Relaxed structures: Al6PSb5

Hydrostatic pressure was applied to Al6PSb5. The atoms and the lattice relaxed at each pressure.

Al6PSb5 (Pmmm), unstable to distortion according to a learned potential, relaxed in r2SCAN (VASP):
{"group": "Pmmm", "cell": {"a": 3.205, "b": 7.241, "c": 10.866}, "sites": [["Al", "2m", 0, 0.2348, 0], ["Al", "4u", 0, 0.299, 0.3657], ["P", "1h", 0.5, 0.5, 0.5], ["Sb", "1d", 0.5, 0, 0.5], ["Sb", "2s", 0.5, 0, 0.1766], ["Sb", "2t", 0.5, 0.5, 0.1653]]}

Al6PSb5 (Pmmm), unstable to distortion according to a learned potential, relaxed in PBEsol (VASP):
{"group": "Pmmm", "cell": {"a": 3.202, "b": 7.163, "c": 10.791}, "sites": [["Al", "2m", 0, 0.2258, 0], ["Al", "4u", 0, 0.2973, 0.3623], ["P", "1h", 0.5, 0.5, 0.5], ["Sb", "1d", 0.5, 0, 0.5], ["Sb", "2s", 0.5, 0, 0.1871], ["Sb", "2t", 0.5, 0.5, 0.162]]}

Al6PSb5 (Pmmm), unstable to distortion according to a learned potential, relaxed in BEEF-vdW (VASP):
{"group": "Pmmm", "cell": {"a": 3.239, "b": 7.268, "c": 10.942}, "sites": [["Al", "2m", 0, 0.2257, 0], ["Al", "4u", 0, 0.2998, 0.3644], ["P", "1h", 0.5, 0.5, 0.5], ["Sb", "1d", 0.5, 0, 0.5], ["Sb", "2s", 0.5, 0, 0.185], ["Sb", "2t", 0.5, 0.5, 0.1624]]}

Al6PSb5 (Pmmm), at 1.5 GPa, relaxed in r2SCAN (VASP):
{"group": "Pmmm", "cell": {"a": 3.185, "b": 7.143, "c": 10.787}, "sites": [["Al", "2m", 0, 0.2279, 0], ["Al", "4u", 0, 0.2984, 0.3642], ["P", "1h", 0.5, 0.5, 0.5], ["Sb", "1d", 0.5, 0, 0.5], ["Sb", "2s", 0.5, 0, 0.1832], ["Sb", "2t", 0.5, 0.5, 0.1636]]}

Al6PSb5 (Pmmm), at 1.5 GPa, relaxed in PBEsol (VASP):
{"group": "Pmmm", "cell": {"a": 3.184, "b": 7.097, "c": 10.716}, "sites": [["Al", "2m", 0, 0.2251, 0], ["Al", "4u", 0, 0.2965, 0.3617], ["P", "1h", 0.5, 0.5, 0.5], ["Sb", "1d", 0.5, 0, 0.5], ["Sb", "2s", 0.5, 0, 0.1879], ["Sb", "2t", 0.5, 0.5, 0.1617]]}

Al6PSb5 (Pmmm), at 1.5 GPa, relaxed in BEEF-vdW (VASP):
{"group": "Pmmm", "cell": {"a": 3.216, "b": 7.187, "c": 10.847}, "sites": [["Al", "2m", 0, 0.224, 0], ["Al", "4u", 0, 0.2988, 0.3634], ["P", "1h", 0.5, 0.5, 0.5], ["Sb", "1d", 0.5, 0, 0.5], ["Sb", "2s", 0.5, 0, 0.1871], ["Sb", "2t", 0.5, 0.5, 0.1618]]}

Al6PSb5 (Pmmm), at 3 GPa, relaxed in r2SCAN (VASP):
{"group": "Pmmm", "cell": {"a": 3.167, "b": 7.088, "c": 10.711}, "sites": [["Al", "2m", 0, 0.2269, 0], ["Al", "4u", 0, 0.2978, 0.3634], ["P", "1h", 0.5, 0.5, 0.5], ["Sb", "1d", 0.5, 0, 0.5], ["Sb", "2s", 0.5, 0, 0.1849], ["Sb", "2t", 0.5, 0.5, 0.1631]]}

Al6PSb5 (Pmmm), at 3 GPa, relaxed in PBEsol (VASP):
{"group": "Pmmm", "cell": {"a": 3.167, "b": 7.045, "c": 10.648}, "sites": [["Al", "2m", 0, 0.2252, 0], ["Al", "4u", 0, 0.2957, 0.3612], ["P", "1h", 0.5, 0.5, 0.5], ["Sb", "1d", 0.5, 0, 0.5], ["Sb", "2s", 0.5, 0, 0.1882], ["Sb", "2t", 0.5, 0.5, 0.1616]]}

Al6PSb5 (Pmmm), at 3 GPa, relaxed in BEEF-vdW (VASP):
{"group": "Pmmm", "cell": {"a": 3.196, "b": 7.123, "c": 10.762}, "sites": [["Al", "2m", 0, 0.2238, 0], ["Al", "4u", 0, 0.2978, 0.3625], ["P", "1h", 0.5, 0.5, 0.5], ["Sb", "1d", 0.5, 0, 0.5], ["Sb", "2s", 0.5, 0, 0.1877], ["Sb", "2t", 0.5, 0.5, 0.1616]]}

Al6PSb5 (Pmmm), at 4.5 GPa, relaxed in r2SCAN (VASP):
{"group": "Pmmm", "cell": {"a": 3.15, "b": 7.04, "c": 10.641}, "sites": [["Al", "2m", 0, 0.2265, 0], ["Al", "4u", 0, 0.2972, 0.3629], ["P", "1h", 0.5, 0.5, 0.5], ["Sb", "1d", 0.5, 0, 0.5], ["Sb", "2s", 0.5, 0, 0.186], ["Sb", "2t", 0.5, 0.5, 0.1628]]}

Al6PSb5 (Pmmm), at 4.5 GPa, relaxed in PBEsol (VASP):
{"group": "Pmmm", "cell": {"a": 3.152, "b": 7.002, "c": 10.586}, "sites": [["Al", "2m", 0, 0.2249, 0], ["Al", "4u", 0, 0.295, 0.3608], ["P", "1h", 0.5, 0.5, 0.5], ["Sb", "1d", 0.5, 0, 0.5], ["Sb", "2s", 0.5, 0, 0.188], ["Sb", "2t", 0.5, 0.5, 0.1614]]}

Al6PSb5 (Pmmm), at 4.5 GPa, relaxed in BEEF-vdW (VASP):
{"group": "Pmmm", "cell": {"a": 3.178, "b": 7.066, "c": 10.69}, "sites": [["Al", "2m", 0, 0.2234, 0], ["Al", "4u", 0, 0.2971, 0.362], ["P", "1h", 0.5, 0.5, 0.5], ["Sb", "1d", 0.5, 0, 0.5], ["Sb", "2s", 0.5, 0, 0.1884], ["Sb", "2t", 0.5, 0.5, 0.1615]]}

Al6PSb5 (Pmmm), at 6 GPa, relaxed in r2SCAN (VASP):
{"group": "Pmmm", "cell": {"a": 3.134, "b": 6.997, "c": 10.582}, "sites": [["Al", "2m", 0, 0.2262, 0], ["Al", "4u", 0, 0.2967, 0.3624], ["P", "1h", 0.5, 0.5, 0.5], ["Sb", "1d", 0.5, 0, 0.5], ["Sb", "2s", 0.5, 0, 0.1867], ["Sb", "2t", 0.5, 0.5, 0.1625]]}

Al6PSb5 (Pmmm), at 6 GPa, relaxed in PBEsol (VASP):
{"group": "Pmmm", "cell": {"a": 3.136, "b": 6.965, "c": 10.527}, "sites": [["Al", "2m", 0, 0.2252, 0], ["Al", "4u", 0, 0.2948, 0.3606], ["P", "1h", 0.5, 0.5, 0.5], ["Sb", "1d", 0.5, 0, 0.5], ["Sb", "2s", 0.5, 0, 0.1883], ["Sb", "2t", 0.5, 0.5, 0.1614]]}

Al6PSb5 (Pmmm), at 6 GPa, relaxed in BEEF-vdW (VASP):
{"group": "Pmmm", "cell": {"a": 3.16, "b": 7.017, "c": 10.625}, "sites": [["Al", "2m", 0, 0.2232, 0], ["Al", "4u", 0, 0.2963, 0.3616], ["P", "1h", 0.5, 0.5, 0.5], ["Sb", "1d", 0.5, 0, 0.5], ["Sb", "2s", 0.5, 0, 0.1887], ["Sb", "2t", 0.5, 0.5, 0.1614]]}
